Relaxed structures: Li2Se

In Li2Se, every Li atom was replaced by Na, K or Rb. Each began in the structure of Li2Se, and the atoms and the lattice relaxed within its symmetry.

Li2Se (Fm-3m), relaxed in LDA (GPAW):
{"group": "Fm-3m", "cell": {"a": 5.88}, "sites": [["Li", "8c", 0.25, 0.25, 0.25], ["Se", "4a", 0, 0, 0]]}

Li2Se (Fm-3m), relaxed in vdW-DF-C09 (SIESTA):
{"group": "Fm-3m", "cell": {"a": 6.004}, "sites": [["Li", "8c", 0.25, 0.25, 0.25], ["Se", "4a", 0, 0, 0]]}

K2Se (Fm-3m), relaxed in vdW-DF-C09 (SIESTA):
{"group": "Fm-3m", "cell": {"a": 7.593}, "sites": [["K", "8c", 0.25, 0.25, 0.25], ["Se", "4a", 0, 0, 0]]}

Rb2Se (Fm-3m), relaxed in PBEsol (Quantum ESPRESSO):
{"group": "Fm-3m", "cell": {"a": 7.949}, "sites": [["Rb", "8c", 0.25, 0.25, 0.25], ["Se", "4a", 0, 0, 0]]}

Rb2Se (Fm-3m), relaxed in LDA (GPAW):
{"group": "Fm-3m", "cell": {"a": 7.793}, "sites": [["Rb", "8c", 0.25, 0.25, 0.25], ["Se", "4a", 0, 0, 0]]}
